Relaxed structures: HgZnSeS

A uniaxial stress strained HgZnSeS along [010]. Positive strain is tensile. Indices refer to the conventional cell of the ordered crystal (Cc). On the tetragonal axes of the simpler crystal in which S and Se aren't told apart, [010] is of the type <110>. The atoms and the rest of the lattice relaxed, so that the only stress is the imposed one.

HgZnSeS (Cc), -2.4% uniaxial strain along [010], relaxed in HSE06:
{"group": "Cc", "cell": {"a": 8.23, "b": 8.032, "c": 7.11, "beta": 124.82}, "sites": [["Hg", "4a", 0.3862, 0.3714, 0.5049], ["S", "4a", 0.2638, 0.1114, 0.2483], ["Se", "4a", 0.2325, 0.3599, 0.7464], ["Zn", "4a", 0.3675, 0.1152, 0.0005]]}

HgZnSeS (Cc), -2.4% uniaxial strain along [010], relaxed in PBEsol:
{"group": "Cc", "cell": {"a": 8.152, "b": 7.956, "c": 7.032, "beta": 124.83}, "sites": [["Hg", "4a", 0.387, 0.3716, 0.5051], ["S", "4a", 0.265, 0.1106, 0.2485], ["Se", "4a", 0.2308, 0.3584, 0.7459], ["Zn", "4a", 0.3672, 0.1147, 0.0006]]}

HgZnSeS (Cc), -2.4% uniaxial strain along [010], relaxed in r2SCAN:
{"group": "Cc", "cell": {"a": 8.222, "b": 8.024, "c": 7.07, "beta": 124.89}, "sites": [["Hg", "4a", 0.3875, 0.372, 0.5062], ["S", "4a", 0.2657, 0.1101, 0.2484], ["Se", "4a", 0.2298, 0.3583, 0.7456], ["Zn", "4a", 0.367, 0.115, 0.9998]]}

HgZnSeS (Cc), -1.2% uniaxial strain along [010], relaxed in HSE06:
{"group": "Cc", "cell": {"a": 8.23, "b": 8.131, "c": 7.076, "beta": 125.05}, "sites": [["Hg", "4a", 0.3656, 0.371, 0.4979], ["S", "4a", 0.4859, 0.111, 0.7507], ["Se", "4a", 0.0163, 0.1403, 0.752], ["Zn", "4a", 0.3822, 0.1152, 0.9995]]}

HgZnSeS (Cc), -1.2% uniaxial strain along [010], relaxed in PBEsol:
{"group": "Cc", "cell": {"a": 8.152, "b": 8.054, "c": 6.997, "beta": 125.07}, "sites": [["Hg", "4a", 0.3648, 0.371, 0.4979], ["S", "4a", 0.4848, 0.1101, 0.7505], ["Se", "4a", 0.0178, 0.1417, 0.7523], ["Zn", "4a", 0.3825, 0.1147, 0.9994]]}

HgZnSeS (Cc), -1.2% uniaxial strain along [010], relaxed in r2SCAN:
{"group": "Cc", "cell": {"a": 8.222, "b": 8.123, "c": 7.035, "beta": 125.13}, "sites": [["Hg", "4a", 0.3647, 0.3714, 0.4973], ["S", "4a", 0.4841, 0.1094, 0.7505], ["Se", "4a", 0.0187, 0.142, 0.7524], ["Zn", "4a", 0.3826, 0.115, 0.9998]]}

HgZnSeS (Cc), +1.2% uniaxial strain along [010], relaxed in HSE06:
{"group": "Cc", "cell": {"a": 8.234, "b": 8.328, "c": 7.004, "beta": 125.53}, "sites": [["Hg", "4a", 0.3682, 0.3709, 0.502], ["S", "4a", 0.4852, 0.111, 0.7486], ["Se", "4a", 0.0144, 0.1405, 0.7492], ["Zn", "4a", 0.3822, 0.1148, 0.0002]]}

HgZnSeS (Cc), +1.2% uniaxial strain along [010], relaxed in PBEsol:
{"group": "Cc", "cell": {"a": 8.157, "b": 8.25, "c": 6.923, "beta": 125.58}, "sites": [["Hg", "4a", 0.3677, 0.37, 0.502], ["S", "4a", 0.4841, 0.1096, 0.7486], ["Se", "4a", 0.0156, 0.1414, 0.749], ["Zn", "4a", 0.3825, 0.1147, 0.0004]]}

HgZnSeS (Cc), +1.2% uniaxial strain along [010], relaxed in r2SCAN:
{"group": "Cc", "cell": {"a": 8.226, "b": 8.32, "c": 6.961, "beta": 125.65}, "sites": [["Hg", "4a", 0.3681, 0.3703, 0.5025], ["S", "4a", 0.4835, 0.1087, 0.7486], ["Se", "4a", 0.0162, 0.142, 0.7489], ["Zn", "4a", 0.3821, 0.115, 0]]}

HgZnSeS (Cc), +2.4% uniaxial strain along [010], relaxed in HSE06:
{"group": "Cc", "cell": {"a": 8.237, "b": 8.427, "c": 6.967, "beta": 125.78}, "sites": [["Hg", "4a", 0.3692, 0.3702, 0.5033], ["S", "4a", 0.4848, 0.1108, 0.748], ["Se", "4a", 0.0136, 0.1402, 0.7477], ["Zn", "4a", 0.3824, 0.1149, 0.001]]}

HgZnSeS (Cc), +2.4% uniaxial strain along [010], relaxed in PBEsol:
{"group": "Cc", "cell": {"a": 8.161, "b": 8.347, "c": 6.885, "beta": 125.85}, "sites": [["Hg", "4a", 0.3687, 0.3695, 0.5034], ["S", "4a", 0.4838, 0.1096, 0.748], ["Se", "4a", 0.0148, 0.1412, 0.7474], ["Zn", "4a", 0.3827, 0.1147, 0.0013]]}

HgZnSeS (Cc), +2.4% uniaxial strain along [010], relaxed in r2SCAN:
{"group": "Cc", "cell": {"a": 8.231, "b": 8.419, "c": 6.923, "beta": 125.92}, "sites": [["Hg", "4a", 0.3693, 0.3698, 0.5042], ["S", "4a", 0.4832, 0.1085, 0.7478], ["Se", "4a", 0.0152, 0.1418, 0.7474], ["Zn", "4a", 0.3822, 0.115, 0.0007]]}

HgZnSeS (Cc), +2.4% uniaxial strain along [010], other dimensions held, relaxed in HSE06:
{"group": "Cc", "cell": {"a": 8.231, "b": 8.427, "c": 7.041, "beta": 125.28}, "sites": [["Hg", "4a", 0.3693, 0.37, 0.5032], ["S", "4a", 0.485, 0.1106, 0.7482], ["Se", "4a", 0.0134, 0.1399, 0.7476], ["Zn", "4a", 0.3823, 0.115, 0.001]]}

HgZnSeS (Cc), +2.4% uniaxial strain along [010], other dimensions held, relaxed in PBEsol:
{"group": "Cc", "cell": {"a": 8.154, "b": 8.347, "c": 6.96, "beta": 125.32}, "sites": [["Hg", "4a", 0.3688, 0.3697, 0.5035], ["S", "4a", 0.4839, 0.1096, 0.748], ["Se", "4a", 0.0147, 0.1412, 0.7475], ["Zn", "4a", 0.3826, 0.1145, 0.0011]]}

HgZnSeS (Cc), +2.4% uniaxial strain along [010], other dimensions held, relaxed in r2SCAN:
{"group": "Cc", "cell": {"a": 8.224, "b": 8.419, "c": 6.999, "beta": 125.38}, "sites": [["Hg", "4a", 0.3693, 0.37, 0.5041], ["S", "4a", 0.4833, 0.1085, 0.7479], ["Se", "4a", 0.0152, 0.1419, 0.7474], ["Zn", "4a", 0.3822, 0.1148, 0.0006]]}
